BaZrIn3Sn3 (P4mm)

This crystal was built from CaZrIn3Sn3 (P4mm; itself made from CeSn3 by substitution) by replacing Ca by Ba.

VASP relaxed the cell in PBE, with PBE PAW potentials (Zr_sv, In_d, Sn_d, Ba_sv_GW), a 520 eV cutoff, Gaussian smearing of 0.1 eV. A copy was also relaxed with the machine-learned potential SevenNet-0.

Computing times, on virtual CPUs of a shared server
Method | k-points | One run
PBE (VASP) | 8×8×4 | 3.9 min on 2 CPUs
SevenNet-0 | n/a | under 1 s on 1 CPU
One run is the wall time to compute the 8-atom cell from scratch, at fixed geometry with those k-points, plus any analysis of its bands, orbitals and charges, which differs between methods.

The density of states is a broadened average over interpolated bands, and can be 20% or more from the value at the Fermi level itself.

data_BaZrIn3Sn3
_symmetry_space_group_name_H-M 'P4mm'
_symmetry_Int_Tables_number 99
_cell_length_a 4.778
_cell_length_b 4.778
_cell_length_c 9.592
_cell_angle_alpha 90
_cell_angle_beta 90
_cell_angle_gamma 90
loop_
_atom_site_label
_atom_site_fract_x
_atom_site_fract_y
_atom_site_fract_z
Ba1 0 0 0.0103
Zr1 0 0 0.4904
In1 0 0.5 0.7335
In2 0.5 0.5 0.9773
Sn1 0 0.5 0.2744
Sn2 0.5 0.5 0.5061

Property | Method and value
Formation energy (eV/atom) | PBE gives −0.245, SevenNet-0 gives −0.298
Volume per atom (Å³) | PBE gives 27.37, SevenNet-0 gives 27.73
Density of states at E_F (states/eV per atom) | PBE gives 0.61

It has no band gap in PBE. SCAN in the program GPAW has no result, as it relaxes the crystal to another structure.

At 0 K, SevenNet-0 finds it unstable, with imaginary vibration at the zone centre (down to 34i cm⁻¹).